Relaxed structures: Ag3CuZn12

The amount of Hg in Ag3CuZn12 was varied, by putting it in place of one Ag atom (site 2 of 2) in cells of 64 and 32 atoms. In each cell the atoms and the lattice relaxed.

Ag3CuZn12 (P4/mmm), relaxed in PBEsol:
{"group": "P4/mmm", "cell": {"a": 3.848, "c": 15.285}, "sites": [["Ag", "1b", 0, 0, 0.5], ["Ag", "2g", 0, 0, 0.2443], ["Cu", "1a", 0, 0, 0], ["Zn", "1c", 0.5, 0.5, 0], ["Zn", "1d", 0.5, 0.5, 0.5], ["Zn", "2h", 0.5, 0.5, 0.2456], ["Zn", "4i", 0, 0.5, 0.116], ["Zn", "4i", 0, 0.5, 0.3724]]}

Ag3CuZn12 (P4/mmm), relaxed in r2SCAN+rVV10:
{"group": "P4/mmm", "cell": {"a": 3.852, "c": 15.266}, "sites": [["Ag", "1b", 0, 0, 0.5], ["Ag", "2g", 0, 0, 0.2441], ["Cu", "1a", 0, 0, 0], ["Zn", "1c", 0.5, 0.5, 0], ["Zn", "1d", 0.5, 0.5, 0.5], ["Zn", "2h", 0.5, 0.5, 0.2451], ["Zn", "4i", 0, 0.5, 0.1156], ["Zn", "4i", 0, 0.5, 0.3722]]}

Hg substituting for Ag (site 2 of 2) in Ag3CuZn12 (P4/mmm), 8.33% Hg, relaxed in r2SCAN:
{"group": "I4mm", "cell": {"a": 7.735, "c": 30.967}, "sites": [["Ag", "2a", 0, 0, 0.2503], ["Ag", "2a", 0, 0, 0.3777], ["Ag", "2a", 0, 0, 0.6219], ["Ag", "2a", 0, 0, 0.7495], ["Ag", "2a", 0, 0, 0.8783], ["Ag", "4b", 0, 0.5, 0.122], ["Ag", "4b", 0, 0.5, 0.2513], ["Ag", "4b", 0, 0.5, 0.378], ["Cu", "2a", 0, 0, 0.5003], ["Cu", "2a", 0, 0, 0.9995], ["Cu", "4b", 0, 0.5, 0.4989], ["Hg", "2a", 0, 0, 0.122], ["Zn", "8c", 0.2467, 0.2467, 0.6227], ["Zn", "8c", 0.2495, 0.2495, 0.4995], ["Zn", "8c", 0.2499, 0.2499, 0.7505], ["Zn", "8c", 0.25, 0.25, 0.8774], ["Zn", "8d", 0, 0.2488, 0.8141], ["Zn", "8d", 0, 0.2492, 0.442], ["Zn", "8d", 0, 0.2501, 0.3141], ["Zn", "8d", 0, 0.2503, 0.942], ["Zn", "8d", 0, 0.2506, 0.5575], ["Zn", "8d", 0, 0.2511, 0.6863], ["Zn", "8d", 0, 0.2534, 0.0563], ["Zn", "8d", 0, 0.2538, 0.1876]]}

Hg substituting for Ag (site 2 of 2) in Ag3CuZn12 (P4/mmm), 8.33% Hg, relaxed in PBEsol:
{"group": "I4mm", "cell": {"a": 7.693, "c": 30.812}, "sites": [["Ag", "2a", 0, 0, 0.2502], ["Ag", "2a", 0, 0, 0.3776], ["Ag", "2a", 0, 0, 0.6221], ["Ag", "2a", 0, 0, 0.7495], ["Ag", "2a", 0, 0, 0.8782], ["Ag", "4b", 0, 0.5, 0.1221], ["Ag", "4b", 0, 0.5, 0.2513], ["Ag", "4b", 0, 0.5, 0.3779], ["Cu", "2a", 0, 0, 0.5002], ["Cu", "2a", 0, 0, 0.9996], ["Cu", "4b", 0, 0.5, 0.4988], ["Hg", "2a", 0, 0, 0.122], ["Zn", "8c", 0.2466, 0.2466, 0.6229], ["Zn", "8c", 0.2493, 0.2493, 0.4995], ["Zn", "8c", 0.2499, 0.2499, 0.7505], ["Zn", "8c", 0.25, 0.25, 0.8772], ["Zn", "8d", 0, 0.2487, 0.8141], ["Zn", "8d", 0, 0.2491, 0.4417], ["Zn", "8d", 0, 0.2501, 0.3141], ["Zn", "8d", 0, 0.2502, 0.9418], ["Zn", "8d", 0, 0.2505, 0.5578], ["Zn", "8d", 0, 0.2511, 0.6864], ["Zn", "8d", 0, 0.2536, 0.0565], ["Zn", "8d", 0, 0.2538, 0.1876]]}

Hg substituting for Ag (site 2 of 2) in Ag3CuZn12 (P4/mmm), 8.33% Hg, relaxed in r2SCAN+rVV10:
{"group": "I4mm", "cell": {"a": 7.695, "c": 30.79}, "sites": [["Ag", "2a", 0, 0, 0.2502], ["Ag", "2a", 0, 0, 0.3777], ["Ag", "2a", 0, 0, 0.622], ["Ag", "2a", 0, 0, 0.7496], ["Ag", "2a", 0, 0, 0.8782], ["Ag", "4b", 0, 0.5, 0.122], ["Ag", "4b", 0, 0.5, 0.2512], ["Ag", "4b", 0, 0.5, 0.3779], ["Cu", "2a", 0, 0, 0.5003], ["Cu", "2a", 0, 0, 0.9996], ["Cu", "4b", 0, 0.5, 0.499], ["Hg", "2a", 0, 0, 0.1221], ["Zn", "8c", 0.2468, 0.2468, 0.6227], ["Zn", "8c", 0.2496, 0.2496, 0.4996], ["Zn", "8c", 0.2499, 0.2499, 0.7505], ["Zn", "8c", 0.25, 0.25, 0.3774], ["Zn", "8d", 0, 0.2489, 0.8141], ["Zn", "8d", 0, 0.2493, 0.4419], ["Zn", "8d", 0, 0.25, 0.3141], ["Zn", "8d", 0, 0.2502, 0.9419], ["Zn", "8d", 0, 0.2505, 0.5576], ["Zn", "8d", 0, 0.2509, 0.6863], ["Zn", "8d", 0, 0.2533, 0.0565], ["Zn", "8d", 0, 0.2538, 0.1875]]}

Hg substituting for Ag (site 2 of 2) in Ag3CuZn12 (P4/mmm), 16.7% Hg, relaxed in r2SCAN (doubtful: the k-mesh, or the interpolation on it, may be too coarse):
{"group": "I4mm", "cell": {"a": 5.448, "c": 31.436}, "sites": [["Ag", "2a", 0, 0, 0.2497], ["Ag", "2a", 0, 0, 0.3783], ["Ag", "2a", 0, 0, 0.6217], ["Ag", "2a", 0, 0, 0.7524], ["Ag", "2a", 0, 0, 0.8783], ["Cu", "2a", 0, 0, 0.4978], ["Cu", "2a", 0, 0, 0.9998], ["Hg", "2a", 0, 0, 0.1214], ["Zn", "4b", 0, 0.5, 0.1228], ["Zn", "4b", 0, 0.5, 0.2512], ["Zn", "4b", 0, 0.5, 0.3774], ["Zn", "4b", 0, 0.5, 0.499], ["Zn", "8c", 0.2456, 0.2456, 0.6876], ["Zn", "8c", 0.2459, 0.2459, 0.556], ["Zn", "8c", 0.249, 0.249, 0.3146], ["Zn", "8c", 0.2494, 0.2494, 0.9417]]}

Hg substituting for Ag (site 2 of 2) in Ag3CuZn12 (P4/mmm), 16.7% Hg, relaxed in PBEsol (doubtful: the k-mesh, or the interpolation on it, may be too coarse):
{"group": "I4mm", "cell": {"a": 5.419, "c": 31.25}, "sites": [["Ag", "2a", 0, 0, 0.2498], ["Ag", "2a", 0, 0, 0.3781], ["Ag", "2a", 0, 0, 0.6217], ["Ag", "2a", 0, 0, 0.7525], ["Ag", "2a", 0, 0, 0.8782], ["Cu", "2a", 0, 0, 0.4978], ["Cu", "2a", 0, 0, 0.9998], ["Hg", "2a", 0, 0, 0.1215], ["Zn", "4b", 0, 0.5, 0.1229], ["Zn", "4b", 0, 0.5, 0.2512], ["Zn", "4b", 0, 0.5, 0.3773], ["Zn", "4b", 0, 0.5, 0.499], ["Zn", "8c", 0.2455, 0.2455, 0.6877], ["Zn", "8c", 0.2459, 0.2459, 0.5562], ["Zn", "8c", 0.249, 0.249, 0.3145], ["Zn", "8c", 0.2493, 0.2493, 0.9415]]}

Hg substituting for Ag (site 2 of 2) in Ag3CuZn12 (P4/mmm), 16.7% Hg, relaxed in r2SCAN+rVV10 (doubtful: the k-mesh, or the interpolation on it, may be too coarse):
{"group": "I4mm", "cell": {"a": 5.419, "c": 31.243}, "sites": [["Ag", "2a", 0, 0, 0.2498], ["Ag", "2a", 0, 0, 0.3782], ["Ag", "2a", 0, 0, 0.6218], ["Ag", "2a", 0, 0, 0.7523], ["Ag", "2a", 0, 0, 0.8781], ["Cu", "2a", 0, 0, 0.4979], ["Cu", "2a", 0, 0, 0.9998], ["Hg", "2a", 0, 0, 0.1215], ["Zn", "4b", 0, 0.5, 0.1228], ["Zn", "4b", 0, 0.5, 0.2511], ["Zn", "4b", 0, 0.5, 0.3774], ["Zn", "4b", 0, 0.5, 0.4991], ["Zn", "8c", 0.2457, 0.2457, 0.6876], ["Zn", "8c", 0.2461, 0.2461, 0.5562], ["Zn", "8c", 0.2491, 0.2491, 0.3145], ["Zn", "8c", 0.2494, 0.2494, 0.9416]]}
